Magnetic moments of Ho2CoGa8 (P4/mmm)

The starting structure is Materials Project mp-4513.

VASP relaxed the atoms and the lattice in PBE, with PBE PAW potentials (Co, Ga_d, Ho_3), a 520 eV cutoff, Gaussian smearing of 0.1 eV and 6×6×3 k-points along the computed cell's own vectors. The spins are collinear and spin–orbit coupling is left out, so no moment has an orbital part. An atom's moment is the part within a sphere round it, so the atoms' moments needn't add up to the cell's.

Computing times, on virtual CPUs of a shared server
Method | k-points | Work | Runs | Total CPU time
PBE (VASP) | 6×6×3 | 1 cell of 11 atoms, relaxed | 7 | 5.2 h
A total includes any relaxation, mostly from another method's geometry, and further runs for band edges, spin states, other properties or references, whose cells and meshes can differ.

The 4f electrons of Ho are frozen in the core, as in Ho³⁺, so no computed moment includes theirs. By Hund's rules the free ion has 10 μB, from spin and orbit together, and a crystal's field can lower that. The PBE formation energy is against the pure elements, each relaxed by the same method, and has no fitted corrections. In a test on known compounds, such values lay typically 0.05 eV per atom from measured enthalpies, and over 0.18 in one case of ten. It doesn't show whether the crystal is stable against other compounds.

Property | Method and value
Net spin moment of the 11-atom cell, without the 4f electrons of Ho | PBE gives 0.00 μB
Formation energy | PBE gives −0.483 eV/atom
Volume | PBE gives 18.07 Å³ per atom

In PBE the state given has no atom with a moment of 0.1 μB or more, and no gap or one of under 0.1 eV. Its spins started with sizes of 2.5 μB on Co. The crystal was first relaxed from a start with parallel spins, and two other patterns of signs were then tried at that geometry. Both ended with much the same moments as the first. An order that wasn't tried may lie lower. The relaxation kept the symmetry of the atoms and their starting spins. Any distortions of under 0.02 Å were then averaged out.

The crystal is tetragonal (P4/mmm). Its 11-atom cell in fractional coordinates:
a, b, c = 4.231, 4.231, 11.102 Å; α, β, γ = 90°, 90°, 90°
Co 0 0 0
Ga 0.5 0 0.5
Ga 0.5 0 0.8839
Ga 0 0.5 0.5
Ga 0 0.5 0.8839
Ga 0.5 0.5 0.3065
Ga 0.5 0.5 0.6935
Ga 0 0.5 0.1161
Ga 0.5 0 0.1161
Ho 0 0 0.6946
Ho 0 0 0.3054

Spin moments in μB, without the 4f electrons of Ho, in the same order of atoms:
PBE: 0.00 0.00 0.00 0.00 0.00 0.00 0.00 0.00 0.00 0.00 0.00

The measured lattice constant a is 4.219 Å (Joshi et al., 2008), while PBE gives 4.231 Å. The measured lattice constant c is 10.994 Å (Joshi et al., 2008), while PBE gives 11.102 Å.